Hf2CoNi2PtSi4 (Cm)

Hf2CoNi2PtSi4 was modelled from Hf2CoNi3Si4 (Cm; itself made from HfNi2Si2 by substitution) by replacing 33.3% of the Ni by Pt in an ordered pattern.

Structure relaxed by PBEsol in a DFT program. Also run on that structure: r2SCAN. Relaxed separately: the machine-learned potential PET-OMat-S.

Computing times, on virtual CPUs of a shared Intel Xeon (Granite Rapids) server
Method | k-points | One run
PBEsol | 10×10×5 | 2.3 min on 12 CPUs
r2SCAN | 10×10×5 | 4 min on 8 CPUs
PET-OMat-S | n/a | under 1 s on 1 CPU
One run is the wall time to compute the 10-atom cell from scratch, at fixed geometry with those k-points, plus any analysis of its bands, orbitals and charges, which differs between methods.

The density of states is a broadened average over interpolated bands, and can be 20% or more from the value at the Fermi level itself. The spins were started parallel, and another order may lie lower.

Property | PBEsol | PET-OMat-S | r2SCAN
Formation energy (eV/atom) | −0.812 | −0.750 | n/a
Spin moment per atom (μB) | 0.04 | n/a | 0.17
Volume per atom (Å³) | 13.78 | 14.11 | n/a
Bulk modulus (GPa) | n/a | 177 | n/a
Density of states within 0.4 eV of E_F (states/eV per atom) | 0.58 | n/a | 0.40

It has no band gap in PBEsol.

At 0 K, PET-OMat-S finds no imaginary vibration in a supercell of 80 atoms.

{"space_group": "Cm (No. 8)", "abc_angstrom": [10.504, 3.749, 7.491], "angles": [90, 110.86, 90], "sites": [["Si", "2a", 0.3806, 0, 0.1756], ["Si", "2a", 0.6116, 0, 0.3047], ["Si", "2a", 0.3863, 0, 0.7062], ["Si", "2a", 0.6198, 0, 0.8118], ["Co", "2a", 0.7513, 0, 0.123], ["Pt", "2a", 0.2531, 0, 0.3773], ["Ni", "2a", 0.7491, 0, 0.6281], ["Ni", "2a", 0.2464, 0, 0.8716], ["Hf", "2a", 0.0038, 0, 0.9997], ["Hf", "2a", 0.998, 0, 0.502]]}